Computed properties of Sr2AgSb (R-3m)

Sr2AgSb was modelled from Sr2AgP (R-3m) by replacing P by Sb.

Method
The geometry is from HSE06 (VASP, 450 eV cutoff) under symmetry constraints. Single-point runs followed with mBJ (VASP). Values from the machine-learned potential MACE-MPA-0 follow a separate relaxation.

Computing times, on virtual CPUs of a shared Intel Xeon server
Method | k-points | One run
HSE06 (VASP) | 5×5×5 | 7.9 min on 12 CPUs
r2SCAN (VASP) | 8×8×8 | 2.4 min on 1 CPU
mBJ (VASP) | 8×8×8 | 1.9 min on 1 CPU
rMS-RPBEl (VASP) | 8×8×8 | 2.9 min on 1 CPU
TPSSh (VASP) | 4×4×4 | 3 min on 12 CPUs
MACE-MPA-0 | n/a | under 1 s on 1 CPU
One run is the wall time to compute the 4-atom cell from scratch, at fixed geometry with those k-points, plus any analysis of its bands, orbitals and charges, which differs between methods. Semilocal runs correct the energies, forces and stresses of HSE06 (VASP) and TPSSh (VASP) for a coarse k-mesh, and a single run's time leaves them out.

The cell's proportions changed by 103% as it relaxed. To within 0.02 Å, the relaxed crystal has the higher symmetry Fm-3m. In a test of crystals so near a higher symmetry, about one in twenty had stopped over 1 meV per atom short of its minimum. Spin-orbit coupling is left out of the properties listed below, though the crystal holds Sb.

Structure
data_Sr2AgSb
_symmetry_space_group_name_H-M 'R-3m'
_symmetry_Int_Tables_number 166
_cell_length_a 5.633
_cell_length_b 5.633
_cell_length_c 13.8
_cell_angle_alpha 90
_cell_angle_beta 90
_cell_angle_gamma 120
loop_
_atom_site_label
_atom_site_fract_x
_atom_site_fract_y
_atom_site_fract_z
Sb1 0 0 0.5
Sr1 0 0 0.2501
Ag1 0 0 0

Properties
Property | Method and value
Band gap (eV) | HSE06 gives 0.30, mBJ gives 0.30
Formation energy (eV/atom) | HSE06 gives −0.759, MACE-MPA-0 gives −0.699
Volume per atom (Å³) | HSE06 gives 31.60, MACE-MPA-0 gives 31.95
Bulk modulus (GPa) | MACE-MPA-0 gives 27
Harmonic-mean electron mass (m_e) | mBJ gives 0.179

In HSE06 the gap is indirect; the conduction edge is mainly Sr d and Ag p. Local-orbital LDA in the program SIESTA disagrees on the volume per atom, giving 28.74 Å³. PBEsol in the program Quantum ESPRESSO disagrees on the band gap, giving 0.05 eV.

Stability
At 0 K, PBEsol in the program Quantum ESPRESSO finds no imaginary vibration at the zone centre.